Relaxed structures: InScO3

Films of InScO3 with (11-20) faces were cut to different thicknesses. Each has the bulk's composition, and bare surfaces. Indices refer to the conventional cell of the ordered crystal (R3m). The in-plane lattice was held at the bulk's, and all atoms relaxed.

The (11-20) surface of InScO3 (R3m), 3.4 Å film, relaxed in r2SCAN (VASP):
10
Lattice="6.6175 -0.0027 0 -1.7826 5.6795 0 0 0 14.7122" pbc="T T F"
O -0.101 5.608 6.31
O 2.694 3.704 6.394
Sc 4.694 4.42 6.478
O 5.298 2.606 6.631
In 2.171 1.81 7.1
In 1.28 4.65 7.612
O 4.407 5.446 8.081
Sc 5.585 1.58 8.234
O 3.585 0.865 8.318
O 0.79 2.768 8.402

The (11-20) surface of InScO3 (R3m), 3.4 Å film, relaxed in PBEsol (VASP):
10
Lattice="6.6021 0 0 -1.7762 5.6591 0 0 0 14.7122" pbc="T T F"
O -0.102 5.586 6.294
O 2.695 3.685 6.399
Sc 4.682 4.41 6.482
O 5.297 2.613 6.642
In 2.156 1.798 7.11
In 1.268 4.627 7.602
O 4.409 5.443 8.071
Sc 5.57 1.581 8.23
O 3.583 0.855 8.314
O 0.786 2.756 8.419

The (11-20) surface of InScO3 (R3m), 5.1 Å film, relaxed in r2SCAN (VASP):
15
Lattice="6.6175 -0.0027 0 -1.7826 5.6795 0 0 0 16.4244" pbc="T T F"
O 1.253 0.126 5.956
O 2.703 3.751 6.329
Sc 4.716 4.432 6.384
In 2.204 1.758 6.57
O 5.325 2.647 6.583
O 3.435 0.888 8.212
Sc 5.691 1.675 8.212
O 1.041 2.517 8.212
In 1.974 4.498 8.212
O 4.182 5.243 8.212
O 5.325 2.647 9.841
In 2.204 1.758 9.855
Sc 4.716 4.432 10.04
O 2.703 3.751 10.095
O 1.253 0.126 10.468

The (11-20) surface of InScO3 (R3m), 5.1 Å film, relaxed in PBEsol (VASP):
15
Lattice="6.6021 0 0 -1.7762 5.6591 0 0 0 16.4244" pbc="T T F"
O 1.239 0.123 5.955
O 2.703 3.736 6.325
Sc 4.706 4.418 6.398
In 2.191 1.749 6.573
O 5.326 2.647 6.595
O 3.433 0.889 8.212
Sc 5.675 1.673 8.212
O 1.033 2.512 8.212
In 1.978 4.479 8.212
O 4.178 5.23 8.212
O 5.326 2.647 9.829
In 2.191 1.749 9.851
Sc 4.706 4.418 10.027
O 2.703 3.736 10.099
O 1.239 0.123 10.469

The (11-20) surface of InScO3 (R3m), 6.8 Å film, relaxed in r2SCAN (VASP):
20
Lattice="6.6175 -0.0027 0 -1.7826 5.6795 0 0 0 18.1367" pbc="T T F"
O 0.35 0.703 6.256
O 2.736 3.524 6.411
In 2.151 1.575 6.683
Sc 4.488 4.563 6.718
O -0.536 3.476 6.997
O 3.861 0.58 7.172
In 1.317 4.322 7.828
Sc 5.779 1.587 7.925
O 1.294 2.211 8.565
O 4.128 5.243 8.554
O 5.02 2.403 9.583
O 0.403 5.05 9.571
Sc 4.887 4.426 10.211
In 2.208 1.483 10.309
O 2.969 3.42 10.964
O 0.355 0.636 11.14
Sc 5.38 1.723 11.419
In 1.26 4.415 11.454
O 3.627 0.684 11.725
O -0.541 3.542 11.88

The (11-20) surface of InScO3 (R3m), 6.8 Å film, relaxed in PBEsol (VASP):
20
Lattice="6.6021 0 0 -1.7762 5.6591 0 0 0 18.1367" pbc="T T F"
O 0.346 0.699 6.263
O 2.735 3.515 6.417
In 2.148 1.566 6.696
Sc 4.482 4.551 6.735
O -0.539 3.456 6.998
O 3.863 0.578 7.183
In 1.308 4.306 7.826
Sc 5.765 1.584 7.929
O 1.278 2.203 8.569
O 4.134 5.236 8.556
O 5.022 2.406 9.58
O 0.39 5.033 9.568
Sc 4.877 4.414 10.208
In 2.196 1.476 10.311
O 2.975 3.407 10.953
O 0.349 0.627 11.139
Sc 5.37 1.721 11.402
In 1.26 4.396 11.441
O 3.623 0.686 11.72
O -0.542 3.529 11.874
